Relaxed structures: LaBrI2

Films of LaBrI2 with (001) faces were cut to different thicknesses. Each has the bulk's composition, and bare surfaces. Indices refer to the conventional cell of the ordered crystal (P21/m). The in-plane lattice was held at the bulk's, and all atoms relaxed.

LaBrI2 (P21/m), relaxed in HSE06:
{"group": "P2_1/m", "cell": {"a": 8.328, "b": 4.617, "c": 8.586, "beta": 116.05}, "sites": [["Br", "2e", 0.1789, 0.25, 0.5798], ["I", "2e", 0.1233, 0.75, 0.9072], ["I", "2e", 0.4253, 0.25, 0.2945], ["La", "2e", 0.1616, 0.75, 0.3342]]}

LaBrI2 (P21/m), relaxed in PBEsol:
{"group": "P2_1/m", "cell": {"a": 8.149, "b": 4.577, "c": 8.356, "beta": 115.93}, "sites": [["Br", "2e", 0.1804, 0.25, 0.5839], ["I", "2e", 0.1271, 0.75, 0.9101], ["I", "2e", 0.4295, 0.25, 0.2928], ["La", "2e", 0.1627, 0.75, 0.3342]]}

The (001) surface of LaBrI2 (P21/m), 7.5 Å film, relaxed in HSE06:
8
Lattice="8.3346 0 0 0 4.6126 0 0 0 19.1643" pbc="T T F"
I 7.4 1.153 6.413
I 2.463 1.153 7.984
La 0.078 3.459 8.482
Br 5.317 3.459 8.793
Br 7.614 1.153 10.372
La 4.519 1.153 10.682
I 2.133 3.459 11.18
I 5.531 3.459 12.751

The (001) surface of LaBrI2 (P21/m), 7.5 Å film, relaxed in PBEsol:
8
Lattice="8.1489 0 0 0 4.5765 0 0 0 19.1643" pbc="T T F"
I 7.2 1.144 6.461
I 2.42 1.144 8.004
La 0.071 3.432 8.496
Br 5.183 3.432 8.787
Br 7.46 1.144 10.377
La 4.423 1.144 10.668
I 2.074 3.432 11.161
I 5.443 3.432 12.703

The (001) surface of LaBrI2 (P21/m), 7.5 Å film, relaxed in r2SCAN:
8
Lattice="8.3249 0 0 0 4.623 0 0 0 19.1643" pbc="T T F"
I 7.356 1.156 6.397
I 2.47 1.156 7.963
La 0.074 3.467 8.465
Br 5.305 3.467 8.801
Br 7.611 1.156 10.364
La 4.517 1.156 10.699
I 2.121 3.467 11.201
I 5.56 3.467 12.767

The (001) surface of LaBrI2 (P21/m), 15.0 Å film, relaxed in HSE06:
16
Lattice="8.3346 0 0 0 4.6126 0 0 0 26.6796" pbc="T T F"
I 7.478 1.153 6.286
I 2.585 1.153 7.867
La 0.196 3.459 8.326
Br 5.422 3.459 8.791
Br 7.756 1.153 10.211
La 4.612 1.153 10.692
I 2.269 3.459 11.042
I 5.975 3.459 12.614
I 3.218 1.153 14.066
I 6.924 1.153 15.638
La 4.581 3.459 15.987
Br 1.437 3.459 16.469
Br 3.77 1.153 17.889
La 0.662 1.153 18.353
I 6.607 3.459 18.813
I 1.715 3.459 20.394

The (001) surface of LaBrI2 (P21/m), 15.0 Å film, relaxed in PBEsol:
16
Lattice="8.1489 0 0 0 4.5765 0 0 0 26.6796" pbc="T T F"
I 7.226 1.144 6.449
I 2.49 1.144 8.007
La 0.133 3.432 8.455
Br 5.234 3.432 8.904
Br 7.534 1.144 10.327
La 4.451 1.144 10.792
I 2.135 3.432 11.134
I 5.851 3.432 12.676
I 3.136 1.144 14.004
I 6.853 1.144 15.545
La 4.536 3.432 15.887
Br 1.454 3.432 16.352
Br 3.754 1.144 17.776
La 0.706 1.144 18.224
I 6.498 3.432 18.673
I 1.762 3.432 20.231

The (001) surface of LaBrI2 (P21/m), 15.0 Å film, relaxed in r2SCAN:
16
Lattice="8.3249 0 0 0 4.623 0 0 0 26.6796" pbc="T T F"
I 7.407 1.156 6.251
I 2.568 1.156 7.822
La 0.169 3.467 8.288
Br 5.388 3.467 8.776
Br 7.731 1.156 10.183
La 4.59 1.156 10.688
I 2.235 3.467 11.036
I 5.984 3.467 12.61
I 3.198 1.156 14.07
I 6.947 1.156 15.643
La 4.592 3.467 15.991
Br 1.451 3.467 16.497
Br 3.794 1.156 17.903
La 0.688 1.156 18.392
I 6.614 3.467 18.858
I 1.775 3.467 20.428

The (001) surface of LaBrI2 (P21/m), 22.5 Å film, relaxed in HSE06:
24
Lattice="8.3346 0 0 0 4.6126 0 0 0 34.1948" pbc="T T F"
I 7.445 1.153 6.175
I 2.554 1.153 7.76
La 0.167 3.459 8.214
Br 5.391 3.459 8.691
Br 7.728 1.153 10.095
La 4.582 1.153 10.594
I 2.242 3.459 10.939
I 5.98 3.459 12.501
I 3.238 1.153 13.95
I 7.038 1.153 15.506
La 4.69 3.459 15.816
Br 1.536 3.459 16.479
Br 3.919 1.153 17.715
La 0.765 1.153 18.379
I 6.751 3.459 18.688
I 2.217 3.459 20.245
I 7.809 1.153 21.694
I 3.213 1.153 23.255
La 0.872 3.459 23.601
Br 6.06 3.459 24.099
Br 0.064 1.153 25.504
La 5.288 1.153 25.981
I 2.9 3.459 26.435
I 6.344 3.459 28.02

The (001) surface of LaBrI2 (P21/m), 22.5 Å film, relaxed in PBEsol:
24
Lattice="8.1489 0 0 0 4.5765 0 0 0 34.1948" pbc="T T F"
I 7.257 1.144 6.445
I 2.52 1.144 8.005
La 0.163 3.432 8.452
Br 5.264 3.432 8.903
Br 7.562 1.144 10.324
La 4.477 1.144 10.792
I 2.163 3.432 11.131
I 5.884 3.432 12.672
I 3.156 1.144 14.004
I 6.927 1.144 15.545
La 4.6 3.432 15.855
Br 1.506 3.432 16.461
Br 3.827 1.144 17.734
La 0.733 1.144 18.34
I 6.555 3.432 18.65
I 2.177 3.432 20.191
I 7.598 1.144 21.523
I 3.17 1.144 23.064
La 0.856 3.432 23.403
Br 5.919 3.432 23.871
Br 0.069 1.144 25.292
La 5.17 1.144 25.743
I 2.812 3.432 26.19
I 6.225 3.432 27.75

The (001) surface of LaBrI2 (P21/m), 22.5 Å film, relaxed in r2SCAN:
24
Lattice="8.3249 0 0 0 4.623 0 0 0 34.1948" pbc="T T F"
I 7.382 1.156 6.126
I 2.546 1.156 7.697
La 0.146 3.467 8.161
Br 5.365 3.467 8.659
Br 7.71 1.156 10.055
La 4.565 1.156 10.572
I 2.213 3.467 10.917
I 5.986 3.467 12.481
I 3.208 1.156 13.937
I 7.044 1.156 15.492
La 4.683 3.467 15.805
Br 1.531 3.467 16.48
Br 3.917 1.156 17.715
La 0.765 1.156 18.39
I 6.729 3.467 18.703
I 2.24 3.467 20.258
I 7.786 1.156 21.714
I 3.235 1.156 23.278
La 0.883 3.467 23.623
Br 6.063 3.467 24.14
Br 0.083 1.156 25.536
La 5.302 1.156 26.034
I 2.902 3.467 26.497
I 6.391 3.467 28.069
